Computed properties of Pt2CoAl3 (P4/mmm)

This crystal was built from Ir2CoAl3 (P4/mmm) by replacing Ir by Pt.

How was it computed?
We optimised the atoms and lattice with plane-wave r2SCAN in VASP, keeping the symmetry. We then ran the hybrid HSE06 (VASP) on the result. For comparison we relaxed it with PBEsol (VASP) and the machine-learned potential MACE-MPA-0.

Computing times, on virtual CPUs of a shared Intel Xeon server
Method | k-points | One run
r2SCAN (VASP) | 12×12×4 | not given
r2SCAN (GPAW) | 12×12×4 | 2.1 min on 6 CPUs
PBEsol (VASP) | 12×12×4 | not given
LAK (VASP) | 12×12×4 | not given
r2SCAN-L (VASP) | 12×12×4 | not given
HSE06 (VASP) | 10×10×4 | not given
RPA@PBEsol (VASP) | n/a | not given
MACE-MPA-0 | n/a | under 1 s on 1 CPU
PBEsol+DMFT (w2dynamics) | 18×18×6 | not given
One run is the wall time to compute the 6-atom cell from scratch, at fixed geometry with those k-points, plus any analysis of its bands, orbitals and charges, which differs between methods. HSE06 (VASP) takes its exact exchange from every second k-point along each axis. The RPA's time for a cell covers about twenty starts of its program, on the primitive cell and several k-meshes, which count as one run. DMFT's k-points and times are for primitive cells, which can have fewer atoms, and one run covers its bands and all the iterations of its loop.

r2SCAN: This metal's shear constants change too much with the k-mesh or smearing to give. The properties listed below are for a state with no moment on Co. HSE06 tends to make a metal's bands too wide and its moments too large, so a GGA is often nearer to measurement. The density of states is a broadened average over interpolated bands, and can be 20% or more from the value at the Fermi level itself.

Where are the atoms?
The crystal is tetragonal, P4/mmm (No. 123), with a = 2.833 Å, c = 9.958 Å. Its sites are Al 1d (1/2, 1/2, 1/2), 2h (1/2, 1/2, 0.144); Co 1a (0, 0, 0); Pt 2g (0, 0, 0.322).

What does the calculation predict?
Formation energy (eV/atom): r2SCAN gives −0.840, PBEsol gives −0.831, MACE-MPA-0 gives −0.832
Volume per atom (Å³): r2SCAN gives 13.32, PBEsol gives 13.27, MACE-MPA-0 gives 13.55
Bulk modulus (GPa): r2SCAN gives 205, PBEsol gives 202, MACE-MPA-0 gives 205
Density of states at E_F (states/eV per atom): r2SCAN gives 0.50, HSE06 gives 0.23, PBEsol gives 0.54
Shear modulus (GPa): PBEsol gives 67, MACE-MPA-0 gives 63
Debye temperature from elasticity (K): PBEsol gives 347, MACE-MPA-0 gives 340

It has no band gap in r2SCAN, and the states at the Fermi level are mainly Co d and Pt d. It has none in HSE06 either. Dynamical mean-field theory (PBEsol+DMFT in w2dynamics; U = 7.3 eV and J = 0.88 eV on Co d) describes the paramagnet at 600 K. Such results depend on U and J. The paramagnet is a Fermi liquid. It has a mass enhancement of 1.2 and no large unscreened d moment.

What is known of its stability?
At 0 K, PBEsol finds no imaginary vibration at the zone centre. The RPA's numerical error is about 5 meV per atom in a crystal with a clear gap and 15 in one without (40 in a magnetic metal), or at times three times that, so it doesn't resolve smaller differences. Its formation energies count from magnetic elements whose own energies can be 0.1 to 0.2 eV per atom off. In RPA@PBEsol (VASP), at the r2SCAN geometry and so with some strain energy, this crystal's formation energy from the elements is −0.798 eV/atom.